Crystal record: BaSiN2 (I-42d)

This crystal was modelled from CaSiN2 (I-42d) by replacing Ca by Ba.

We optimised the atoms and lattice with plane-wave HSE06 in VASP, keeping the symmetry. We then ran RPA@r2SCAN (VASP) on the result. For comparison we relaxed it with r2SCAN (VASP).

Computing times, on virtual CPUs of a shared Intel Xeon server
Method | k-points | One run
HSE06 (VASP) | 3×3×3 | 4.3 min on 2 CPUs
r2SCAN (VASP) | 6×6×6 | 2.3 min on 1 CPU
SCAN+rVV10 (VASP) | 6×6×6 | 3.2 min on 1 CPU
LAK (VASP) | 6×6×6 | 4.1 min on 1 CPU
HSE12 (VASP) | 3×3×3 | 1.7 min on 12 CPUs
RPA@r2SCAN (VASP) | n/a | 44 min on 16 CPUs
HSE06+BSE (VASP) | 7×7×7 | 23 min on 16 CPUs
One run is the wall time to compute the 8-atom cell from scratch, at fixed geometry with those k-points, plus any analysis of its bands, orbitals and charges, which differs between methods. Semilocal runs correct the energies, forces and stresses of HSE06 (VASP) and HSE12 (VASP) for a coarse k-mesh, and a single run's time leaves them out. The time of a method with +BSE in its name includes its semilocal bands and screening, but not the run whose gap it borrows. The RPA's time for a cell covers about twenty starts of its program, on the primitive cell and several k-meshes, which count as one run.

The RPA's numerical error is about 5 meV per atom in a crystal with a clear gap and 15 in one without, or at times three times that, so it doesn't resolve smaller differences. The HSE06 k-mesh is coarse, which can put its gap about 0.05 eV off.

Band gap (eV): HSE06 gives 3.32, r2SCAN gives 2.57
Formation energy (eV/atom): HSE06 gives −1.163, r2SCAN gives −1.305, RPA@r2SCAN gives −1.180
Volume per atom (Å³): HSE06 gives 14.30, r2SCAN gives 14.43
Harmonic-mean electron mass (m_e): r2SCAN gives 0.769

In HSE06 the gap is indirect; the valence edge is mainly N p. In GPAW, PBEsol gives a harmonic-mean electron mass of 0.991 m_e (while in VASP it gives 1.134 m_e). PBEsol in the program VASP disagrees on the harmonic-mean electron mass, giving 1.134 m_e. Excitons were added by the Bethe-Salpeter equation (HSE06+BSE, in VASP), on r2SCAN bands moved rigidly to the gap of HSE06. The equation's k-mesh and limited bands can put its refractive index 5% off, or 10% near the absorption edge. HSE06's gap is often 1 to 3 eV too narrow in a wide-gap crystal, and about 1 eV in a thin film, which puts the excitons too low by as much, and an index up to 15% too high. In HSE06+BSE, the mean refractive index at 589 nm is 2.48.

A sample of this composition has been made, with a cell that fits Cmce (Gál et al., 2004).

At 0 K, PBEsol in the program VASP finds no imaginary vibration at the zone centre, though the machine-learned potential MACE-MPA-0 finds it unstable, with imaginary vibration in a supercell of 64 atoms (down to 53i cm⁻¹).

The crystal is tetragonal (I-42d). Its primitive cell in POSCAR format:
BaSiN2
1.0
-2.7564 2.7564 3.7641
2.7564 -2.7564 3.7641
2.7564 2.7564 -3.7641
N Si Ba
4 2 2
Direct
0.375 0.5338 0.6588
0.4662 0.125 0.8412
0.875 0.7162 0.3412
0.2838 0.625 0.1588
0.5 0.5 0
0.25 0.75 0.5
0 0 0
0.75 0.25 0.5